Relaxed structures: HfZrO4

Shear strain was applied to HfZrO4 between [100] and [001]. The strain is the decrease of the right angle between them, in hundredths of a radian. Indices refer to the conventional cell of the ordered crystal (Cmmm). On the tetragonal axes of the simpler crystal in which Zr and Hf aren't told apart, [001] is of the type <001> and [100] is of the type <110>. Only the atoms relaxed in the strained cells.

HfZrO4 (Cmmm), +0.75% shear strain between [100] and [001], relaxed in HSE06 (VASP):
{"group": "C2/m", "cell": {"a": 6.83, "b": 6.846, "c": 3.226, "beta": 90.43}, "sites": [["Hf", "2d", 0, 0.5, 0.5], ["O", "4g", 0, 0.3073, 0], ["O", "4i", 0.1958, 0, 0.5018], ["Zr", "2a", 0, 0, 0]]}

HfZrO4 (Cmmm), +0.75% shear strain between [100] and [001], relaxed in PBEsol (VASP):
{"group": "C2/m", "cell": {"a": 6.827, "b": 6.842, "c": 3.22, "beta": 90.43}, "sites": [["Hf", "2d", 0, 0.5, 0.5], ["O", "4g", 0, 0.307, 0], ["O", "4i", 0.1962, 0, 0.5019], ["Zr", "2a", 0, 0, 0]]}

HfZrO4 (Cmmm), +0.75% shear strain between [100] and [001], relaxed in r2SCAN (VASP):
{"group": "C2/m", "cell": {"a": 6.842, "b": 6.858, "c": 3.233, "beta": 90.43}, "sites": [["Hf", "2d", 0, 0.5, 0.5], ["O", "4g", 0, 0.3073, 0], ["O", "4i", 0.1965, 0, 0.5018], ["Zr", "2a", 0, 0, 0]]}

HfZrO4 (Cmmm), +1.5% shear strain between [100] and [001], relaxed in HSE06 (VASP):
{"group": "C2/m", "cell": {"a": 6.83, "b": 6.846, "c": 3.226, "beta": 90.86}, "sites": [["Hf", "2d", 0, 0.5, 0.5], ["O", "4g", 0, 0.3073, 0], ["O", "4i", 0.1958, 0, 0.5035], ["Zr", "2a", 0, 0, 0]]}

HfZrO4 (Cmmm), +1.5% shear strain between [100] and [001], relaxed in PBEsol (VASP):
{"group": "C2/m", "cell": {"a": 6.827, "b": 6.842, "c": 3.22, "beta": 90.86}, "sites": [["Hf", "2d", 0, 0.5, 0.5], ["O", "4g", 0, 0.307, 0], ["O", "4i", 0.1962, 0, 0.5038], ["Zr", "2a", 0, 0, 0]]}

HfZrO4 (Cmmm), +1.5% shear strain between [100] and [001], relaxed in r2SCAN (VASP):
{"group": "C2/m", "cell": {"a": 6.842, "b": 6.858, "c": 3.233, "beta": 90.86}, "sites": [["Hf", "2d", 0, 0.5, 0.5], ["O", "4g", 0, 0.3073, 0], ["O", "4i", 0.1965, 0, 0.5036], ["Zr", "2a", 0, 0, 0]]}

HfZrO4 (Cmmm), +2.25% shear strain between [100] and [001], relaxed in HSE06 (VASP):
{"group": "C2/m", "cell": {"a": 6.831, "b": 6.846, "c": 3.226, "beta": 91.29}, "sites": [["Hf", "2d", 0, 0.5, 0.5], ["O", "4g", 0, 0.3073, 0], ["O", "4i", 0.1958, 0, 0.5053], ["Zr", "2a", 0, 0, 0]]}

HfZrO4 (Cmmm), +2.25% shear strain between [100] and [001], relaxed in PBEsol (VASP):
{"group": "C2/m", "cell": {"a": 6.828, "b": 6.842, "c": 3.22, "beta": 91.29}, "sites": [["Hf", "2d", 0, 0.5, 0.5], ["O", "4g", 0, 0.3069, 0], ["O", "4i", 0.1962, 0, 0.5057], ["Zr", "2a", 0, 0, 0]]}

HfZrO4 (Cmmm), +2.25% shear strain between [100] and [001], relaxed in r2SCAN (VASP):
{"group": "C2/m", "cell": {"a": 6.842, "b": 6.858, "c": 3.233, "beta": 91.29}, "sites": [["Hf", "2d", 0, 0.5, 0.5], ["O", "4g", 0, 0.3073, 0], ["O", "4i", 0.1965, 0, 0.5054], ["Zr", "2a", 0, 0, 0]]}
